Relaxed structures: In4GaAs2Sb3

In In4GaAs2Sb3, a fraction x of the As atoms was replaced by P. Every composition used one cell of 10 atoms with 2 of these sites, and the atoms and the lattice relaxed.

In4GaAs2Sb3 (Cm), relaxed in PBE+D3 (CP2K):
{"group": "Cm", "cell": {"a": 14.841, "b": 4.499, "c": 10.981, "beta": 119.7}, "sites": [["As", "2a", 0.1001, 0.5, 0.6463], ["As", "2a", 0.4937, 0.5, 0.2571], ["Ga", "2a", 0.3081, 0.5, 0.1972], ["In", "2a", 0.0034, 0, 0.0204], ["In", "2a", 0.0908, 0.5, 0.3968], ["In", "2a", 0.1917, 0, 0.7892], ["In", "2a", 0.4055, 0, 0.5965], ["Sb", "2a", 0.2086, 0, 0.0594], ["Sb", "2a", 0.2964, 0.5, 0.4346], ["Sb", "2a", 0.4017, 0, 0.8525]]}

In4GaAsPSb3 (Cm), relaxed in PBE+D3 (CP2K):
{"group": "Cm", "cell": {"a": 14.707, "b": 4.468, "c": 10.909, "beta": 119.67}, "sites": [["As", "2a", 0.4014, 0, 0.3579], ["Ga", "2a", 0.1868, 0, 0.8023], ["In", "2a", 0.0957, 0.5, 0.4022], ["In", "2a", 0.3093, 0.5, 0.2125], ["In", "2a", 0.4138, 0, 0.6109], ["In", "2a", 0.495, 0.5, 0.9716], ["P", "2a", 0.0064, 0, 0.7424], ["Sb", "2a", 0.0967, 0.5, 0.143], ["Sb", "2a", 0.205, 0, 0.5678], ["Sb", "2a", 0.2898, 0.5, 0.9394]]}

In4GaP2Sb3 (Cm), relaxed in PBE+D3 (CP2K):
{"group": "Cm", "cell": {"a": 14.619, "b": 4.434, "c": 10.831, "beta": 119.75}, "sites": [["Ga", "2a", 0.3124, 0.5, 0.1971], ["In", "2a", 0.0043, 0, 0.0295], ["In", "2a", 0.0872, 0.5, 0.3962], ["In", "2a", 0.1867, 0, 0.7798], ["In", "2a", 0.4096, 0, 0.5987], ["P", "2a", 0.0991, 0.5, 0.6426], ["P", "2a", 0.4944, 0.5, 0.2611], ["Sb", "2a", 0.2087, 0, 0.0566], ["Sb", "2a", 0.2958, 0.5, 0.4336], ["Sb", "2a", 0.4018, 0, 0.8549]]}
